Relaxed structures: NbPt3

Biaxial strain was applied to NbPt3 in the (001) plane. Positive strain is tensile. The atoms and the rest of the lattice relaxed, so that the only stress is the imposed one.

NbPt3 (Pm-3m), relaxed in PBEsol+SOC (VASP):
{"group": "Pm-3m", "cell": {"a": 3.949}, "sites": [["Nb", "1a", 0, 0, 0], ["Pt", "3c", 0, 0.5, 0.5]]}

NbPt3 (Pm-3m), relaxed in BEEF-vdW (VASP):
{"group": "Pm-3m", "cell": {"a": 4.015}, "sites": [["Nb", "1a", 0, 0, 0], ["Pt", "3c", 0, 0.5, 0.5]]}

NbPt3 (Pm-3m), -0.5% biaxial strain in the (001) plane, relaxed in r2SCAN (our DFT code):
{"group": "P4/mmm", "cell": {"a": 3.954, "c": 3.998}, "sites": [["Nb", "1a", 0, 0, 0], ["Pt", "1c", 0.5, 0.5, 0], ["Pt", "2e", 0, 0.5, 0.5]]}

NbPt3 (Pm-3m), -0.5% biaxial strain in the (001) plane, relaxed in PBEsol (our DFT code):
{"group": "P4/mmm", "cell": {"a": 3.931, "c": 3.975}, "sites": [["Nb", "1a", 0, 0, 0], ["Pt", "1c", 0.5, 0.5, 0], ["Pt", "2e", 0, 0.5, 0.5]]}

NbPt3 (Pm-3m), -0.5% biaxial strain in the (001) plane, relaxed in BEEF-vdW (VASP):
{"group": "P4/mmm", "cell": {"a": 3.994, "c": 4.038}, "sites": [["Nb", "1a", 0, 0, 0], ["Pt", "1c", 0.5, 0.5, 0], ["Pt", "2e", 0, 0.5, 0.5]]}

NbPt3 (Pm-3m), -0.5% biaxial strain in the (001) plane, relaxed in r2SCAN+SOC (our DFT code):
{"group": "P4/mmm", "cell": {"a": 3.952, "c": 3.996}, "sites": [["Nb", "1a", 0, 0, 0], ["Pt", "1c", 0.5, 0.5, 0], ["Pt", "2e", 0, 0.5, 0.5]]}

NbPt3 (Pm-3m), -0.5% biaxial strain in the (001) plane, relaxed in HSE06 (our DFT code):
{"group": "P4/mmm", "cell": {"a": 3.939, "c": 3.986}, "sites": [["Nb", "1a", 0, 0, 0], ["Pt", "1c", 0.5, 0.5, 0], ["Pt", "2e", 0, 0.5, 0.5]]}

NbPt3 (Pm-3m), +0.5% biaxial strain in the (001) plane, relaxed in r2SCAN (our DFT code):
{"group": "P4/mmm", "cell": {"a": 3.993, "c": 3.949}, "sites": [["Nb", "1a", 0, 0, 0], ["Pt", "1c", 0.5, 0.5, 0], ["Pt", "2e", 0, 0.5, 0.5]]}

NbPt3 (Pm-3m), +0.5% biaxial strain in the (001) plane, relaxed in PBEsol (our DFT code):
{"group": "P4/mmm", "cell": {"a": 3.971, "c": 3.928}, "sites": [["Nb", "1a", 0, 0, 0], ["Pt", "1c", 0.5, 0.5, 0], ["Pt", "2e", 0, 0.5, 0.5]]}

NbPt3 (Pm-3m), +0.5% biaxial strain in the (001) plane, relaxed in BEEF-vdW (VASP):
{"group": "P4/mmm", "cell": {"a": 4.035, "c": 3.991}, "sites": [["Nb", "1a", 0, 0, 0], ["Pt", "1c", 0.5, 0.5, 0], ["Pt", "2e", 0, 0.5, 0.5]]}

NbPt3 (Pm-3m), +0.5% biaxial strain in the (001) plane, relaxed in r2SCAN+SOC (our DFT code):
{"group": "P4/mmm", "cell": {"a": 3.991, "c": 3.947}, "sites": [["Nb", "1a", 0, 0, 0], ["Pt", "1c", 0.5, 0.5, 0], ["Pt", "2e", 0, 0.5, 0.5]]}

NbPt3 (Pm-3m), +0.5% biaxial strain in the (001) plane, relaxed in HSE06 (our DFT code):
{"group": "P4/mmm", "cell": {"a": 3.979, "c": 3.931}, "sites": [["Nb", "1a", 0, 0, 0], ["Pt", "1c", 0.5, 0.5, 0], ["Pt", "2e", 0, 0.5, 0.5]]}

NbPt3 (Pm-3m), +1% biaxial strain in the (001) plane, relaxed in r2SCAN (our DFT code):
{"group": "P4/mmm", "cell": {"a": 4.013, "c": 3.925}, "sites": [["Nb", "1a", 0, 0, 0], ["Pt", "1c", 0.5, 0.5, 0], ["Pt", "2e", 0, 0.5, 0.5]]}

NbPt3 (Pm-3m), +1% biaxial strain in the (001) plane, relaxed in PBEsol (our DFT code):
{"group": "P4/mmm", "cell": {"a": 3.991, "c": 3.904}, "sites": [["Nb", "1a", 0, 0, 0], ["Pt", "1c", 0.5, 0.5, 0], ["Pt", "2e", 0, 0.5, 0.5]]}

NbPt3 (Pm-3m), +1% biaxial strain in the (001) plane, relaxed in PBEsol+SOC (VASP):
{"group": "P4/mmm", "cell": {"a": 3.988, "c": 3.901}, "sites": [["Nb", "1a", 0, 0, 0], ["Pt", "1c", 0.5, 0.5, 0], ["Pt", "2e", 0, 0.5, 0.5]]}

NbPt3 (Pm-3m), +1% biaxial strain in the (001) plane, relaxed in BEEF-vdW (VASP):
{"group": "P4/mmm", "cell": {"a": 4.055, "c": 3.967}, "sites": [["Nb", "1a", 0, 0, 0], ["Pt", "1c", 0.5, 0.5, 0], ["Pt", "2e", 0, 0.5, 0.5]]}

NbPt3 (Pm-3m), +1% biaxial strain in the (001) plane, relaxed in r2SCAN+SOC (our DFT code):
{"group": "P4/mmm", "cell": {"a": 4.011, "c": 3.922}, "sites": [["Nb", "1a", 0, 0, 0], ["Pt", "1c", 0.5, 0.5, 0], ["Pt", "2e", 0, 0.5, 0.5]]}

NbPt3 (Pm-3m), +1% biaxial strain in the (001) plane, relaxed in HSE06 (our DFT code):
{"group": "P4/mmm", "cell": {"a": 3.999, "c": 3.906}, "sites": [["Nb", "1a", 0, 0, 0], ["Pt", "1c", 0.5, 0.5, 0], ["Pt", "2e", 0, 0.5, 0.5]]}

NbPt3 (Pm-3m), +1% biaxial strain in the (001) plane, other dimensions held, relaxed in r2SCAN (our DFT code):
{"group": "P4/mmm", "cell": {"a": 4.013, "c": 3.974}, "sites": [["Nb", "1a", 0, 0, 0], ["Pt", "1c", 0.5, 0.5, 0], ["Pt", "2e", 0, 0.5, 0.5]]}

NbPt3 (Pm-3m), +1% biaxial strain in the (001) plane, other dimensions held, relaxed in PBEsol (our DFT code):
{"group": "P4/mmm", "cell": {"a": 3.991, "c": 3.951}, "sites": [["Nb", "1a", 0, 0, 0], ["Pt", "1c", 0.5, 0.5, 0], ["Pt", "2e", 0, 0.5, 0.5]]}

NbPt3 (Pm-3m), +1% biaxial strain in the (001) plane, other dimensions held, relaxed in BEEF-vdW (VASP):
{"group": "P4/mmm", "cell": {"a": 4.055, "c": 4.015}, "sites": [["Nb", "1a", 0, 0, 0], ["Pt", "1c", 0.5, 0.5, 0], ["Pt", "2e", 0, 0.5, 0.5]]}

NbPt3 (Pm-3m), +1% biaxial strain in the (001) plane, other dimensions held, relaxed in r2SCAN+SOC (our DFT code):
{"group": "P4/mmm", "cell": {"a": 4.011, "c": 3.972}, "sites": [["Nb", "1a", 0, 0, 0], ["Pt", "1c", 0.5, 0.5, 0], ["Pt", "2e", 0, 0.5, 0.5]]}

NbPt3 (Pm-3m), +1% biaxial strain in the (001) plane, other dimensions held, relaxed in HSE06 (our DFT code):
{"group": "P4/mmm", "cell": {"a": 3.999, "c": 3.959}, "sites": [["Nb", "1a", 0, 0, 0], ["Pt", "1c", 0.5, 0.5, 0], ["Pt", "2e", 0, 0.5, 0.5]]}
